BaCdSnO4 (Pmc21)

This crystal was built from Ca2PtO4 (Pbam) by replacing Ca by Ba, then replacing Pt by Sn, then replacing 50% of the Ba by Cd in an ordered pattern.

How was it computed?
The DFT code relaxed the cell in r2SCAN, with the DFT code's soft PAW datasets, plane waves to 500 eV, Gaussian smearing of 0.02 eV. That geometry also served for the hybrid HSE06. A copy was also relaxed with PBEsol.

Computing times, on virtual CPUs of a shared AMD EPYC server
Method | k-points | One run
r2SCAN | 4×2×7 | 69 s on 1 CPU
PBEsol | 4×2×7 | 49 s on 1 CPU
r2SCAN+D3(BJ) | 4×2×7 | 52 s on 1 CPU
DD-PBE0 | 2×1×4 | 48 s on 1 CPU
HSE06 | 3×2×5 | 59 s on 2 CPUs
One run is the wall time to compute the 14-atom cell from scratch, at fixed geometry with those k-points, plus any analysis of its bands, orbitals and charges, which differs between methods. One run of DD-PBE0 leaves out the run for its permittivity. Semilocal runs correct the energies, forces and stresses of HSE06 for a coarse k-mesh, and a single run's time leaves them out.

The HSE06 k-mesh is coarse, which can put its gap about 0.05 eV off.

Where are the atoms?
{"space_group": "Pmc21 (No. 26)", "abc_angstrom": [3.329, 6.576, 9.841], "angles": [90, 90, 90], "sites": [["O", "2a", 0, 0.0048, 0.0363], ["O", "2a", 0, 0.3965, 0.4636], ["O", "2b", 0.5, 0.1171, 0.3071], ["O", "2b", 0.5, 0.6943, 0.2038], ["Cd", "2a", 0, 0.1208, 0.803], ["Ba", "2a", 0, 0.3639, 0.1809], ["Sn", "2b", 0.5, 0.2026, 0.5054]]}

What does the calculation predict?
Property | r2SCAN | HSE06 | PBEsol
Band gap (eV) | 2.11 | 3.07 | 1.56
Formation energy (eV/atom) | −1.979 | n/a | −1.841
Volume per atom (Å³) | 15.39 | n/a | 15.18
Mean static permittivity | 12.6 | n/a | 13.4
Bulk modulus (GPa) | n/a | n/a | 82

In r2SCAN the gap is indirect; the valence edge is mainly O p.

What is known of its stability?
At 0 K, r2SCAN finds no imaginary vibration at the zone centre. Its r2SCAN energy of mixing from Ba2SnO4 and Cd2SnO4 in the Pbam structure is +26 meV/atom.